MgNi3V4O12 (C2/m)

The starting structure is that of CaMn3V4O12 (Im-3), with Mn replaced by Ni, and Ca replaced by Mg.

VASP relaxed the atoms and the lattice in PBE+U, with PBE PAW potentials (O, Mg, V_pv, Ni_pv), a 520 eV cutoff, Gaussian smearing of 0.05 eV, U = 3.25 eV on V d, U = 6.2 eV on Ni d and 5×5×5 k-points along the computed cell's own vectors. r2SCAN was run once at that geometry, with no U, from the same starting spins. The spins are collinear and spin–orbit coupling is left out, so no moment has an orbital part. An atom's moment is the part within a sphere round it, so the atoms' moments needn't add up to the cell's. In a test, such moments on V to Ni lay typically 0.2 to 0.4 μB from measured ordered moments. In a test, a search of spin orders like the one below ended with antiparallel spins for three in four known antiferromagnets, and with parallel ones for seven in eight ferromagnets.

Computing times, on virtual CPUs of a shared server
Method | k-points | Work | Runs | Total CPU time
PBE+U (VASP) | 5×5×5 | 1 cell of 20 atoms, relaxed | 39 | 76 h
r2SCAN (VASP) | 5×5×5 | 1 cell of 20 atoms, fixed geometry | 1 | 2.6 h
A total includes any relaxation, mostly from another method's geometry, and further runs for band edges, spin states, other properties or references, whose cells and meshes can differ.

A machine-learned potential finds that the relaxed structure, once disturbed, distorts and gains about 12 meV per atom or more. The relaxed crystal lies within 0.1 Å of the higher symmetry Im-3. In a test of crystals so near a higher symmetry, about one in twenty had stopped over 1 meV per atom short of its minimum. The PBE+U formation energy is against the pure elements, each relaxed by the same method but with no U on V or Ni. It includes the fitted corrections of Wang et al. (2021) that the Materials Project uses: −0.687 eV for each O, −1.700 eV for each V and −2.541 eV for each Ni. In a test on known compounds, such values lay typically 0.05 eV per atom from measured enthalpies, and over 0.18 in one case of ten. It doesn't show whether the crystal is stable against other compounds.

The crystal is monoclinic (C2/m). Its 20-atom cell in fractional coordinates:
a, b, c = 6.38, 6.429, 6.38 Å; α, β, γ = 109.63°, 109.07°, 109.41°
O 0.7036 0.8196 0.5208
O 0.7012 0.1804 0.884
O 0.2988 0.8196 0.116
O 0.2964 0.1804 0.4792
O 0.8163 0.5119 0.6956
O 0.1816 0.8847 0.7031
O 0.8184 0.1153 0.2969
O 0.1837 0.4881 0.3044
O 0.5182 0.6977 0.8154
O 0.8823 0.6977 0.1794
O 0.1177 0.3023 0.8206
O 0.4818 0.3023 0.1846
Mg 0 0 0
V 0 0 0.5
V 0.5 0 0
V 0 0.5 0
V 0.5 0.5 0.5
Ni 0.5 0 0.5
Ni 0 0.5 0.5
Ni 0.5 0.5 0

Spin moments in μB, in the same order of atoms:
PBE+U: 0.01 0.01 0.01 0.01 0.02 0.01 0.01 0.02 0.00 0.00 0.00 0.00 0.00 1.02 1.02 −0.98 −0.98 1.76 1.76 −1.75
r2SCAN: 0.01 0.01 0.01 0.01 0.05 0.01 0.01 0.05 0.01 0.01 0.01 0.01 0.00 1.02 1.02 −0.87 −0.87 1.58 1.57 −1.58

Property | Method and value
Net spin moment of the 20-atom cell | PBE+U gives 2.00 μB, r2SCAN gives 2.13 μB
Formation energy | PBE+U gives −2.043 eV/atom
Volume | PBE+U gives 10.11 Å³ per atom

In PBE+U the state given has antiparallel spins that don't cancel, and a gap at the computed k-points. Its spins started with sizes of 3 μB on V and 3 μB on Ni. The crystal was first relaxed from a start with parallel spins, and two other patterns of signs were then tried at that geometry. The lower lay 178 meV per atom of Ni or V below the first state, so it was relaxed in its turn and is the one given. The first had parallel spins, with a net moment of 10.00 μB for this cell. An order that wasn't tried may lie lower. The same was done from low starting moments on Ni, which ended 40 meV per atom higher, with no moment on Ni. The relaxation kept the symmetry of the atoms and their starting spins. Any distortions of under 0.02 Å were then averaged out. The crystal started in the space group Im-3 and ended in C2/m. That change may belong to this one state at 0 K, and need not be seen in a sample.